Relaxed structures: MoO3

Shear strain was applied to MoO3 between [100] and [001]. The strain is the decrease of the right angle between them, in hundredths of a radian. Only the atoms relaxed in the strained cells.

MoO3 (Cmcm), +1.2% shear strain between [100] and [001], relaxed in rev-vdW-DF2 (VASP):
{"group": "C2/c", "cell": {"a": 3.768, "b": 14.417, "c": 3.748, "beta": 90.69}, "sites": [["Mo", "4e", 0, 0.1035, 0.75], ["O", "4e", 0, 0.0678, 0.25], ["O", "4e", 0, 0.22, 0.75], ["O", "4e", 0, 0.4165, 0.25]]}

MoO3 (Cmcm), +2.4% shear strain between [100] and [001], relaxed in rev-vdW-DF2 (VASP):
{"group": "C2/c", "cell": {"a": 3.768, "b": 14.417, "c": 3.748, "beta": 91.38}, "sites": [["Mo", "4e", 0, 0.1035, 0.25], ["O", "4e", 0, 0.0678, 0.75], ["O", "4e", 0, 0.22, 0.25], ["O", "4e", 0, 0.4165, 0.75]]}

MoO3 (Cmcm), +3.6% shear strain between [100] and [001], relaxed in rev-vdW-DF2 (VASP):
{"group": "C2/c", "cell": {"a": 3.768, "b": 14.417, "c": 3.748, "beta": 92.06}, "sites": [["Mo", "4e", 0, 0.1035, 0.75], ["O", "4e", 0, 0.0677, 0.25], ["O", "4e", 0, 0.2199, 0.75], ["O", "4e", 0, 0.4165, 0.25]]}
